Ti2PN (P4/mmm)

This crystal was derived from LaN (Fm-3m) by replacing 50% of the N by As in an ordered pattern, then replacing As by P, then replacing La by Ti.

Method
PBE: plane-wave DFT (VASP), gave the structure
PET-OMat-S: machine-learned potential, relaxed for itself

Computing times, on virtual CPUs of a shared server
Method | k-points | One run
PBE (VASP) | 10×10×7 | 1.7 min on 1 CPU
SCAN (VASP) | 10×10×7 | 4.9 min on 1 CPU
PET-OMat-S | n/a | under 1 s on 1 CPU
One run is the wall time to compute the 4-atom cell from scratch, at fixed geometry with those k-points, plus any analysis of its bands, orbitals and charges, which differs between methods.

A machine-learned potential finds that this structure, once disturbed, distorts and gains at least 190 meV per atom. The density of states is a broadened average over interpolated bands, and can be 20% or more from the value at the Fermi level itself. The formation energy's elemental references include orthorhombic P. The Fermi velocity is from interpolated bands, which at times puts it 10 to 20% too low.

Structure
Tetragonal, P4/mmm (No. 123), with a = 3.293 Å, c = 4.681 Å
P 1b (0, 0, 1/2)
N 1c (1/2, 1/2, 0)
Ti 1a (0, 0, 0), 1d (1/2, 1/2, 1/2)

Properties
Property | PBE | PET-OMat-S
Formation energy (eV/atom) | −0.995 | −1.027
Volume per atom (Å³) | 12.69 | 12.73
Bulk modulus (GPa) | n/a | 182
Density of states at E_F (states/eV per atom) | 0.58 | n/a
Mean Fermi velocity (10⁵ m/s) | 5.2 | n/a

It has no band gap in PBE, and the states at the Fermi level are mainly Ti d.

Stability
At 0 K, PET-OMat-S finds it unstable, with imaginary vibration at the zone centre (down to 179i cm⁻¹).